Computed properties of InSb3S6 (P21/m)

The starting structure is a calculated one from the Alexandria database (agm006039295).

Method
rVV10: plane-wave DFT (our DFT code), gave the structure
HSE06+D3(BJ): hybrid DFT (VASP), at the rVV10 geometry
HISS+SOC: hybrid DFT (our DFT code), at the rVV10 geometry

Computing times, on virtual CPUs of a shared AMD EPYC server
Method | k-points | One run
rVV10 (our DFT code) | 2×5×2 | 51 s on 1 CPU
r2SCAN+D3(BJ) (VASP) | 2×5×2 | not given
MS0 (VASP) | 2×5×2 | not given
HSE06+D3(BJ) (VASP) | 1×3×1 | not given
HISS+SOC (our DFT code) | 2×4×2 | 5.7 min on 8 CPUs
One run is the wall time to compute the 20-atom cell from scratch, at fixed geometry with those k-points, plus any analysis of its bands, orbitals and charges, which differs between methods. Semilocal runs correct the energies, forces and stresses of HISS+SOC (our DFT code) for a coarse k-mesh, and a single run's time leaves them out.

The formation energy's elemental references include the S8 molecule. HISS is a doubly range-separated hybrid on PBE, with exact exchange only at middle range. The geometry comes from the rVV10 functional, which tends to make lattice constants too large, by up to about 3%.

Properties
Property | Method and value
Band gap (eV) | rVV10 gives 0.47, HSE06+D3(BJ) gives 1.04, HISS+SOC gives 1.23
Formation energy (eV/atom) | rVV10 gives −0.386
Volume per atom (Å³) | rVV10 gives 26.00
Bulk modulus (GPa) | rVV10 gives 24
Harmonic-mean electron mass (m_e) | rVV10 gives 0.393, HISS+SOC gives 0.380

In rVV10 the gap is indirect; the valence edge is mainly S p. The machine-learned potential PET-OMAD-S+D3(BJ) disagrees on the volume per atom, giving 22.41 Å³.

Stability
At 0 K, rVV10 finds no imaginary vibration at the zone centre, though the machine-learned potential PET-OMAD-S+D3(BJ) finds almost no stiffness against one strain.

Structure
Monoclinic, P21/m (No. 11), with a = 11.633 Å, b = 3.882 Å, c = 12.109 Å, β = 108.0°
S 2e (0.8652, 1/4, 0.0400), 2e (0.2272, 1/4, 0.2349), 2e (0.7393, 1/4, 0.2703), 2e (0.0603, 3/4, 0.3920), 2e (0.3829, 1/4, 0.5258), 2e (0.4563, 3/4, 0.1065)
In 2e (0.3039, 1/4, 0.0493)
Sb 2e (0.5452, 1/4, 0.3240), 2e (0.1558, 1/4, 0.5640), 2e (0.0716, 3/4, 0.1629)